Computed properties of SbAlTe3 (P-1)

The starting structure is a calculated one from the Alexandria database (agm005917169).

Structure relaxed by r2SCAN in the program VASP. Also run on that structure: the hybrid HSE06 (VASP). Relaxed separately: PBEsol (GPAW).

Computing times, on virtual CPUs of a shared Intel Xeon server
Method | k-points | One run
r2SCAN (VASP) | 6×3×2 | not given
r2SCAN (GPAW) | 6×3×2 | 13 min on 8 CPUs
PBEsol (GPAW) | 6×3×2 | 3.2 min on 4 CPUs
revTPSS (VASP) | 6×3×2 | not given
SCAN+rVV10 (VASP) | 6×3×2 | not given
N12-SX (VASP) | 5×2×2 | not given
HSE06 (VASP) | 5×2×2 | not given
One run is the wall time to compute the 10-atom cell from scratch, at fixed geometry with those k-points, plus any analysis of its bands, orbitals and charges, which differs between methods. Semilocal runs correct the energies, forces and stresses of N12-SX (VASP) and HSE06 (VASP) for a coarse k-mesh, and a single run's time leaves them out.

The relaxed crystal lies within 0.1 Å of the higher symmetry P21/m. In a test of crystals so near a higher symmetry, about one in twenty had stopped over 1 meV per atom short of its minimum. Spin-orbit coupling is left out of the properties listed below, though the crystal holds Sb and Te. The HSE06 k-mesh is coarse, which can put its gap about 0.1 eV off.

Property | Method and value
Band gap (eV) | r2SCAN gives 0.09, HSE06 gives 0.29, PBEsol gives 0.00
Formation energy (eV/atom) | r2SCAN gives −0.242, PBEsol gives −0.139
Volume per atom (Å³) | r2SCAN gives 37.09, PBEsol gives 34.79

The r2SCAN gap is so narrow that the bands may be crossed or inverted. The machine-learned potential PET-OMAD-S has no result, as it relaxes the parent to another structure.

The crystal is triclinic (P-1). Its primitive cell in JSON:
{"lattice_angstrom": [[0.0054, -4.0811, -0.0004], [-8.2643, 0.0106, -0.0028], [0.6433, -0.001, -10.9968]], "species": ["Al", "Al", "Sb", "Sb", "Te", "Te", "Te", "Te", "Te", "Te"], "fractional": [[0.2496, 0.9598, 0.6166], [0.7504, 0.0402, 0.3834], [0.2505, 0.7129, 0.0708], [0.7495, 0.2871, 0.9292], [0.2507, 0.4969, 0.8267], [0.7493, 0.5031, 0.1733], [0.2513, 0.2159, 0.4776], [0.7487, 0.7841, 0.5224], [0.2486, 0.0062, 0.847], [0.7514, 0.9938, 0.153]]}